Sr5CaGe2O2 (I4/mmm)

This crystal was built from Ca3GeO (Pm-3m) by replacing 83.3% of the Ca by Sr in an ordered pattern.

How was it computed?
r2SCAN: meta-GGA DFT, gave the structure
PBEsol: plane-wave DFT, relaxed for itself
MACE-MPA-0: machine-learned potential, relaxed for itself
HSE06: hybrid DFT, relaxed for itself

Computing times, on virtual CPUs of a shared Intel Xeon server
Method | k-points | One run
r2SCAN | 5×5×5 | 1.7 min on 1 CPU
PBEsol | 5×5×5 | 70 s on 1 CPU
r2SCAN+rVV10 | 5×5×5 | 63 s on 1 CPU
r2SCANh | 3×3×3 | 89 s on 2 CPUs
HSE06 | 3×3×3 | 2.1 min on 1 CPU
MACE-MPA-0 | n/a | under 1 s on 1 CPU
One run is the wall time to compute the 10-atom cell from scratch, at fixed geometry with those k-points, plus any analysis of its bands, orbitals and charges, which differs between methods. Semilocal runs correct the energies, forces and stresses of r2SCANh and HSE06 for a coarse k-mesh, and a single run's time leaves them out.

A machine-learned potential finds that this structure, once disturbed, distorts and gains at least 17 meV per atom.

Where are the atoms?
The crystal is tetragonal (I4/mmm). Its primitive cell in POSCAR format:
Sr5CaGe2O2
1.0
-4.9115 0 -5.0299
4.9115 0 -5.0299
4.9115 -5.0299 0
O Sr Ca Ge
2 5 1 2
Direct
0.2415 0.2585 0.5
0.7585 0.7415 0.5
0.5 0 0.5
0.5 0 0
0 0.5 0
0.5 0.5 0.5
0 0 0.5
0 0.5 0.5
0 0 0
0.5 0.5 0

Sr has 4 Ge at 3.52 to 3.56 and 2 O at 2.52 to 2.54 Å; Ca has 4 Ge at 3.56 and 2 O at 2.37 Å.

What is known of its stability?
At 0 K, r2SCAN finds it unstable, with imaginary vibration at the zone centre (down to 50i cm⁻¹).

What does the calculation predict?
Property | r2SCAN | PBEsol | MACE-MPA-0 | HSE06
Formation energy (eV/atom) | −1.601 | −1.488 | −1.482 | −1.465
Volume per atom (Å³) | 24.85 | 24.21 | 25.00 | 24.94
Bulk modulus (GPa) | n/a | 52 | 51 | n/a
Shear modulus (GPa) | n/a | 42 | 39 | n/a
Debye temperature from elasticity (K) | n/a | 346 | 337 | n/a

It has no band gap in r2SCAN.